Relaxed structures: NiCu2Al

The amount of Au in strained NiCu2Al was varied, by putting it in place of one Cu atom (next to 2 Al, 6 Cu and 4 Ni) in cells of 32, 16 and 8 atoms. In each cell the atoms and the lattice normal to the strained plane relaxed.

NiCu2Al (P2/m), under +3.6% of biaxial strain in the (010) plane (on the ordered crystal's own axes), relaxed in PBEsol (VASP):
{"group": "P2/m", "cell": {"a": 4.321, "b": 2.608, "c": 4.45, "beta": 104.43}, "sites": [["Al", "1e", 0.5, 0.5, 0], ["Cu", "1f", 0, 0.5, 0.5], ["Cu", "1g", 0.5, 0, 0.5], ["Ni", "1a", 0, 0, 0]]}

NiCu2Al (P2/m), under +3.6% of biaxial strain in the (010) plane (on the ordered crystal's own axes), relaxed in LDA (Quantum ESPRESSO):
{"group": "P2/m", "cell": {"a": 4.321, "b": 2.551, "c": 4.45, "beta": 104.43}, "sites": [["Al", "1e", 0.5, 0.5, 0], ["Cu", "1f", 0, 0.5, 0.5], ["Cu", "1g", 0.5, 0, 0.5], ["Ni", "1a", 0, 0, 0]]}

Au substituting for Cu (next to 2 Al, 6 Cu and 4 Ni) in NiCu2Al (P2/m), under +3.6% of biaxial strain in the (010) plane (on the ordered crystal's own axes), 6.25% Au, relaxed in PBEsol (VASP):
{"group": "C2/m", "cell": {"a": 10.751, "b": 10.522, "c": 8.643, "beta": 126.7}, "sites": [["Al", "4e", 0.25, 0.25, 0], ["Al", "4f", 0.25, 0.25, 0.5], ["Al", "4i", 0.2473, 0, 0.5011], ["Al", "4i", 0.2497, 0.5, 0.0001], ["Au", "2d", 0, 0.5, 0.5], ["Cu", "2a", 0, 0, 0], ["Cu", "2b", 0, 0.5, 0], ["Cu", "2c", 0, 0, 0.5], ["Cu", "4g", 0, 0.2489, 0], ["Cu", "4h", 0, 0.2454, 0.5], ["Cu", "8j", 0.0002, 0.3713, 0.2437], ["Cu", "8j", 0.0007, 0.1241, 0.7511], ["Ni", "8j", 0.2438, 0.127, 0.2441], ["Ni", "8j", 0.2491, 0.3751, 0.2488]]}

Au substituting for Cu (next to 2 Al, 6 Cu and 4 Ni) in NiCu2Al (P2/m), under +3.6% of biaxial strain in the (010) plane (on the ordered crystal's own axes), 12.5% Au, relaxed in PBEsol (VASP):
{"group": "C2/m", "cell": {"a": 8.643, "b": 10.64, "c": 5.375, "beta": 126.7}, "sites": [["Al", "2a", 0, 0, 0], ["Al", "2b", 0, 0.5, 0], ["Al", "4g", 0, 0.2511, 0], ["Au", "2d", 0, 0.5, 0.5], ["Cu", "2c", 0, 0, 0.5], ["Cu", "4h", 0, 0.2492, 0.5], ["Cu", "8j", 0.242, 0.128, 0.4971], ["Ni", "8j", 0.2427, 0.127, 0.987]]}

Au substituting for Cu (next to 2 Al, 6 Cu and 4 Ni) in NiCu2Al (P2/m), under +3.6% of biaxial strain in the (010) plane (on the ordered crystal's own axes), 25% Au, relaxed in PBEsol (VASP):
8
Lattice="1.0867 -4.1826 2.7158 -1.0867 4.1826 2.7158 -4.4504 -0.0101 -2.7158" pbc="T T T"
Au -2.225 -0.005 -1.358
Cu -1.682 -2.096 0
Ni 0 0 0
Cu -2.769 2.086 0
Al 0.543 -2.091 1.358
Cu -2.225 -0.005 1.358
Al -0.543 2.091 1.358
Ni 0 0 2.716

Au substituting for Cu (next to 2 Al, 6 Cu and 4 Ni) in NiCu2Al (P2/m), under +3.6% of biaxial strain in the (010) plane (on the ordered crystal's own axes), 25% Au, relaxed in LDA (Quantum ESPRESSO):
8
Lattice="1.0867 -4.1826 2.6512 -1.0867 4.1826 2.6512 -4.4504 -0.0101 -2.6512" pbc="T T T"
Au -2.225 -0.005 -1.326
Cu -1.682 -2.096 0
Ni 0 0 0
Cu -2.769 2.086 0
Al 0.543 -2.091 1.326
Cu -2.225 -0.005 1.326
Al -0.543 2.091 1.326
Ni 0 0 2.651
